Magnetic moments of Mn4V3PbO12 (R-3)

The starting structure is that of Mn7PbO12 (R-3), with the Mn on one of its sites replaced by V.

Method
VASP relaxed the atoms and the lattice in PBE+U, with PBE PAW potentials (O, V_pv, Mn_pv, Pb_d), a 520 eV cutoff, Gaussian smearing of 0.05 eV, U = 3.25 eV on V d, U = 3.9 eV on Mn d and 4×4×4 k-points along the computed cell's own vectors. r2SCAN was run once at that geometry, with no U, from the same starting spins. The spins are collinear and spin–orbit coupling is left out, so no moment has an orbital part. An atom's moment is the part within a sphere round it, so the atoms' moments needn't add up to the cell's. In a test, such moments on V to Ni lay typically 0.2 to 0.4 μB from measured ordered moments. In a test, a search of spin orders like the one below ended with antiparallel spins for three in four known antiferromagnets, and with parallel ones for seven in eight ferromagnets.

Computing times, on virtual CPUs of a shared server
Method | k-points | Work | Runs | Total CPU time
PBE+U (VASP) | 4×4×4 | 1 cell of 20 atoms, relaxed | 6 | 4.3 h
r2SCAN (VASP) | 4×4×4 | 1 cell of 20 atoms, fixed geometry | 1 | 40 min
A total includes any relaxation, mostly from another method's geometry, and further runs for band edges, spin states, other properties or references, whose cells and meshes can differ.

In a metal, r2SCAN tends to overstate moments. The PBE+U formation energy is against the pure elements, each relaxed by the same method but with no U on V or Mn. It includes the fitted corrections of Wang et al. (2021) that the Materials Project uses: −0.687 eV for each O, −1.700 eV for each V and −1.668 eV for each Mn. In a test on known compounds, such values lay typically 0.05 eV per atom from measured enthalpies, and over 0.18 in one case of ten. It doesn't show whether the crystal is stable against other compounds.

Structure
The crystal is trigonal, R-3 (No. 148, hexagonal axes), with a = 10.849 Å, c = 6.484 Å. These and the sites are of the conventional cell, and the computed one has 20 atoms.

Element | Site | Position | Spin moment in PBE+U (μB) | Spin moment in r2SCAN (μB)
O | 18f | 0.0416, 0.2623, 0.0902 | −0.04 | −0.01
O | 18f | 0.1792, 0.1553, 0.3234 | −0.06 | −0.02
V | 9d | 0, 1/2, 1/2 | 1.30 | 1.31
Mn | 9e | 0, 1/2, 0 | 4.13 | 4.00
Mn | 3b | 0, 0, 1/2 | 4.51 | 4.33
Pb | 3a | 0, 0, 0 | 0.02 | 0.01

Results
Property | Method and value
Net spin moment of the 20-atom cell | PBE+U gives 21.00 μB, r2SCAN gives 20.99 μB
Formation energy | PBE+U gives −2.166 eV/atom
Volume | PBE+U gives 11.01 Å³ per atom

In PBE+U the state given has parallel spins, and no gap or one of under 0.1 eV. Its spins started with sizes of 3 μB on V and 5 μB on Mn. The crystal was first relaxed from a start with parallel spins, and two other patterns of signs were then tried at that geometry. The first state is the one given. The nearest other had antiparallel spins that don't cancel, with a net moment of 8.43 μB for this cell, and lay 53 meV per atom of Mn or V above it. An order that wasn't tried may lie lower. The relaxation kept the symmetry of the atoms and their starting spins. Any distortions of under 0.02 Å were then averaged out.